Relaxed structures: LaAgGa2Al

In LaAgGa2Al, every Ga atom was replaced by Ge, In or Pb. Each began in the structure of LaAgGa2Al, and the atoms and the lattice relaxed within its symmetry.

LaAgGa2Al (I-4m2), relaxed in PBEsol (VASP):
{"group": "I-4m2", "cell": {"a": 4.255, "c": 10.986}, "sites": [["Ag", "2c", 0, 0.5, 0.25], ["Al", "2d", 0, 0.5, 0.75], ["Ga", "4e", 0, 0, 0.3875], ["La", "2a", 0, 0, 0]]}

LaAgGa2Al (I-4m2), relaxed in BEEF-vdW (VASP):
{"group": "I-4m2", "cell": {"a": 4.348, "c": 11.179}, "sites": [["Ag", "2c", 0, 0.5, 0.25], ["Al", "2d", 0, 0.5, 0.75], ["Ga", "4e", 0, 0, 0.3874], ["La", "2a", 0, 0, 0]]}

LaAgGa2Al (I-4m2), relaxed in PBEsol+D3 (GPAW):
{"group": "I-4m2", "cell": {"a": 4.214, "c": 11.023}, "sites": [["Ag", "2c", 0, 0.5, 0.25], ["Al", "2d", 0, 0.5, 0.75], ["Ga", "4e", 0, 0, 0.3883], ["La", "2a", 0, 0, 0]]}

LaAgGa2Al (I-4m2), relaxed in LAK (VASP):
{"group": "I-4m2", "cell": {"a": 4.38, "c": 11.23}, "sites": [["Ag", "2c", 0, 0.5, 0.25], ["Al", "2d", 0, 0.5, 0.75], ["Ga", "4e", 0, 0, 0.3871], ["La", "2a", 0, 0, 0]]}

LaAgGe2Al (I-4m2), relaxed in PBEsol (VASP):
{"group": "I-4m2", "cell": {"a": 4.161, "c": 11.663}, "sites": [["Ag", "2c", 0, 0.5, 0.25], ["Al", "2d", 0, 0.5, 0.75], ["Ge", "4e", 0, 0, 0.3894], ["La", "2a", 0, 0, 0]]}

LaAgGe2Al (I-4m2), relaxed in BEEF-vdW (VASP):
{"group": "I-4m2", "cell": {"a": 4.237, "c": 11.943}, "sites": [["Ag", "2c", 0, 0.5, 0.25], ["Al", "2d", 0, 0.5, 0.75], ["Ge", "4e", 0, 0, 0.3896], ["La", "2a", 0, 0, 0]]}

LaAgGe2Al (I-4m2), relaxed in PBEsol+D3 (GPAW):
{"group": "I-4m2", "cell": {"a": 4.118, "c": 11.684}, "sites": [["Ag", "2c", 0, 0.5, 0.25], ["Al", "2d", 0, 0.5, 0.75], ["Ge", "4e", 0, 0, 0.3901], ["La", "2a", 0, 0, 0]]}

LaAgIn2Al (I-4m2), unstable to distortion according to a learned potential, relaxed in PBEsol (VASP):
{"group": "I-4m2", "cell": {"a": 4.455, "c": 11.791}, "sites": [["Ag", "2c", 0, 0.5, 0.25], ["Al", "2d", 0, 0.5, 0.75], ["In", "4e", 0, 0, 0.3841], ["La", "2a", 0, 0, 0]]}

LaAgIn2Al (I-4m2), unstable to distortion according to a learned potential, relaxed in BEEF-vdW (VASP):
{"group": "I-4m2", "cell": {"a": 4.567, "c": 12.03}, "sites": [["Ag", "2c", 0, 0.5, 0.25], ["Al", "2d", 0, 0.5, 0.75], ["In", "4e", 0, 0, 0.3837], ["La", "2a", 0, 0, 0]]}

LaAgIn2Al (I-4m2), unstable to distortion according to a learned potential, relaxed in PBEsol+D3 (GPAW):
{"group": "I-4m2", "cell": {"a": 4.405, "c": 11.795}, "sites": [["Ag", "2c", 0, 0.5, 0.25], ["Al", "2d", 0, 0.5, 0.75], ["In", "4e", 0, 0, 0.3852], ["La", "2a", 0, 0, 0]]}

LaAgPb2Al (I-4m2), unstable to distortion according to a learned potential, relaxed in PBEsol (VASP):
{"group": "I-4m2", "cell": {"a": 4.336, "c": 13.639}, "sites": [["Ag", "2c", 0, 0.5, 0.25], ["Al", "2d", 0, 0.5, 0.75], ["La", "2a", 0, 0, 0], ["Pb", "4e", 0, 0, 0.3869]]}

LaAgPb2Al (I-4m2), unstable to distortion according to a learned potential, relaxed in BEEF-vdW (VASP):
{"group": "I-4m2", "cell": {"a": 4.432, "c": 14.154}, "sites": [["Ag", "2c", 0, 0.5, 0.25], ["Al", "2d", 0, 0.5, 0.75], ["La", "2a", 0, 0, 0], ["Pb", "4e", 0, 0, 0.3872]]}

LaAgPb2Al (I-4m2), unstable to distortion according to a learned potential, relaxed in PBEsol+D3 (GPAW):
{"group": "I-4m2", "cell": {"a": 4.304, "c": 13.447}, "sites": [["Ag", "2c", 0, 0.5, 0.25], ["Al", "2d", 0, 0.5, 0.75], ["La", "2a", 0, 0, 0], ["Pb", "4e", 0, 0, 0.387]]}

LaAgPb2Al (I-4m2), unstable to distortion according to a learned potential, relaxed in LAK (VASP):
{"group": "I-4m2", "cell": {"a": 4.5, "c": 14.109}, "sites": [["Ag", "2c", 0, 0.5, 0.25], ["Al", "2d", 0, 0.5, 0.75], ["La", "2a", 0, 0, 0], ["Pb", "4e", 0, 0, 0.386]]}

LaAgPb2Al (I-4m2), held on the lattice of LaAgGa2Al, relaxed in r2SCAN (VASP):
{"group": "I-4m2", "cell": {"a": 4.304, "c": 11.041}, "sites": [["Ag", "2c", 0, 0.5, 0.25], ["Al", "2d", 0, 0.5, 0.75], ["La", "2a", 0, 0, 0], ["Pb", "4e", 0, 0, 0.3803]]}

LaAgPb2Al (I-4m2), held on the lattice of LaAgGa2Al, relaxed in PBEsol (VASP):
{"group": "I-4m2", "cell": {"a": 4.255, "c": 10.986}, "sites": [["Ag", "2c", 0, 0.5, 0.25], ["Al", "2d", 0, 0.5, 0.75], ["La", "2a", 0, 0, 0], ["Pb", "4e", 0, 0, 0.3811]]}

LaAgPb2Al (I-4m2), held on the lattice of LaAgGa2Al, relaxed in BEEF-vdW (VASP):
{"group": "I-4m2", "cell": {"a": 4.348, "c": 11.179}, "sites": [["Ag", "2c", 0, 0.5, 0.25], ["Al", "2d", 0, 0.5, 0.75], ["La", "2a", 0, 0, 0], ["Pb", "4e", 0, 0, 0.3807]]}

LaAgPb2Al (I-4m2), held on the lattice of LaAgGa2Al, relaxed in PBEsol+D3 (GPAW):
{"group": "I-4m2", "cell": {"a": 4.214, "c": 11.024}, "sites": [["Ag", "2c", 0, 0.5, 0.25], ["Al", "2d", 0, 0.5, 0.75], ["La", "2a", 0, 0, 0], ["Pb", "4e", 0, 0, 0.3822]]}
